Relaxed structures: InAlO3

One point defect at a time was put into InAlO3: In-on-Al antisite; Al-on-In antisite. The perfect cell has 30 atoms. Its lattice was held, and the atoms relaxed.

A neutral In-on-Al antisite in InAlO3 (C2/m), 30-atom cell, relaxed in PBEsol (VASP):
30
Lattice="-1.3169 3.1725 5.7757 -6.4189 4.7587 -0.1827 -6.4189 -4.7587 -0.1827" pbc="T T T"
O -10.892 0.03 0.126
O -4.445 -1.616 0.314
O -4.681 1.588 0.324
Al -7.836 -1.642 1.007
In -7.688 1.587 0.997
Al -1.422 0.057 1.158
O -7.001 -3.175 1.257
O -6.867 -0.229 1.335
O -6.874 3.407 1.332
In -11.3 1.584 1.478
In -4.792 3.211 1.65
In -4.788 -0.034 1.654
O -9.155 -1.575 2.218
O -9.247 1.563 2.327
O -2.737 0.01 2.36
O -11.43 3.156 3.008
O -5.023 1.6 3.154
O -5.003 4.758 3.218
In -9.321 3.144 3.748
In -9.319 0.005 3.804
In -2.883 1.61 3.879
O -7.168 6.356 4.141
O -7.164 0.01 4.17
O -7.174 3.148 4.164
Al -12.744 3.183 4.226
Al -6.303 1.579 4.42
Al -6.361 4.752 4.379
O -9.753 4.774 4.915
O -9.7 1.586 5.128
O -3.25 3.16 5.261

A neutral Al-on-In antisite in InAlO3 (C2/m), 30-atom cell, relaxed in PBEsol (VASP):
30
Lattice="-1.3169 3.1725 5.7757 -6.4189 4.7587 -0.1827 -6.4189 -4.7587 -0.1827" pbc="T T T"
O -11.069 0.173 0.245
O -4.519 1.579 0.342
O -4.671 -1.756 0.454
Al -7.744 -1.608 1.002
Al -7.897 1.578 0.962
Al -1.344 0.026 1.182
O -6.867 -3.176 1.348
O -7.025 0.026 1.268
O -7.043 3.146 1.273
Al -11.325 1.581 1.496
In -4.88 3.2 1.65
In -4.874 -0.028 1.684
O -9.318 1.587 2.095
O -9.137 -1.6 2.176
O -2.711 0.013 2.375
O -11.442 3.039 2.964
O -5.033 4.895 3.101
O -4.982 1.595 3.236
In -9.287 0.01 3.675
In -9.27 3.15 3.689
In -2.85 1.598 3.93
O -7.128 -0.004 4.087
O -7.096 3.164 4.172
O -7.144 6.363 4.239
Al -12.723 3.19 4.267
Al -6.3 4.777 4.407
Al -6.313 1.555 4.479
O -9.637 4.733 5.028
O -9.524 1.568 5.068
O -3.167 3.214 5.262
